Relaxed structures: RuCo2Si6

In RuCo2Si6, every Co atom was replaced by Ni or Mo. Each began in the structure of RuCo2Si6, and the atoms and the lattice relaxed within its symmetry.

RuNi2Si6 (P-3m1), unstable to distortion according to a learned potential, relaxed in r2SCAN (VASP):
{"group": "P-3m1", "cell": {"a": 3.842, "c": 9.556}, "sites": [["Ni", "2d", "1/3", "2/3", 0.342], ["Ru", "1a", 0, 0, 0], ["Si", "2c", 0, 0, 0.2546], ["Si", "2d", "1/3", "2/3", 0.0954], ["Si", "2d", "1/3", "2/3", 0.584]]}

RuMo2Si6 (P-3m1), unstable to distortion according to a learned potential, relaxed in PBEsol (VASP):
{"group": "P-3m1", "cell": {"a": 3.649, "c": 11.829}, "sites": [["Mo", "2d", "1/3", "2/3", 0.3281], ["Ru", "1a", 0, 0, 0], ["Si", "2c", 0, 0, 0.207], ["Si", "2d", "1/3", "2/3", 0.1002], ["Si", "2d", "1/3", "2/3", 0.5501]]}

RuMo2Si6 (P-3m1), held on the lattice of RuCo2Si6, relaxed in r2SCAN (VASP):
{"group": "P-3m1", "cell": {"a": 3.769, "c": 9.695}, "sites": [["Mo", "2d", "1/3", "2/3", 0.3231], ["Ru", "1a", 0, 0, 0], ["Si", "2c", 0, 0, 0.2313], ["Si", "2d", "1/3", "2/3", 0.0781], ["Si", "2d", "1/3", "2/3", 0.5667]]}

RuMo2Si6 (P-3m1), held on the lattice of RuCo2Si6, relaxed in PBEsol (VASP):
{"group": "P-3m1", "cell": {"a": 3.773, "c": 9.656}, "sites": [["Mo", "2d", "1/3", "2/3", 0.3243], ["Ru", "1a", 0, 0, 0], ["Si", "2c", 0, 0, 0.2336], ["Si", "2d", "1/3", "2/3", 0.0785], ["Si", "2d", "1/3", "2/3", 0.5693]]}
